Tetragonal RhNi2AgAl4 from first principles

This crystal was modelled from RuNi2AgAl4 (P4/mmm; itself made from RuNiAl2 by substitution) by replacing Ru by Rh.

How was it computed?
VASP relaxed the cell in LDA, with PBE PAW potentials (Al, Ni, Rh_pv, Ag), a 500 eV cutoff, Gaussian smearing of 0.1 eV. A copy was also relaxed with the machine-learned potential PET-OMat-S.

Computing times, on virtual CPUs of a shared server
Method | k-points | One run
LDA (VASP) | 9×9×6 | 1.8 min on 1 CPU
revTPSS (VASP) | 9×9×6 | 6.7 min on 2 CPUs
PET-OMat-S | n/a | under 1 s on 1 CPU
One run is the wall time to compute the 8-atom cell from scratch, at fixed geometry with those k-points, plus any analysis of its bands, orbitals and charges, which differs between methods.

The density of states is a broadened average over interpolated bands, and can be 20% or more from the value at the Fermi level itself. The properties listed below are for a state with no moment on Ni.

Where are the atoms?
The crystal is tetragonal, P4/mmm (No. 123), with a = 4.151 Å, c = 5.959 Å. Its sites are Al 4i (0, 1/2, 0.261); Ni 1a (0, 0, 0), 1d (1/2, 1/2, 1/2); Rh 1b (0, 0, 1/2); Ag 1c (1/2, 1/2, 0).

What does the calculation predict?
Method | Formation energy (eV/atom) | Volume per atom (Å³) | Bulk modulus (GPa) | Density of states at E_F (states/eV per atom)
LDA | −0.593 | 12.84 | n/a | 0.42
PET-OMat-S | −0.548 | 13.53 | 146 | n/a

It has no band gap in LDA, and the states at the Fermi level are mainly Ni d and Rh d.

What is known of its stability?
At 0 K, PET-OMat-S finds no imaginary vibration in a supercell of 64 atoms.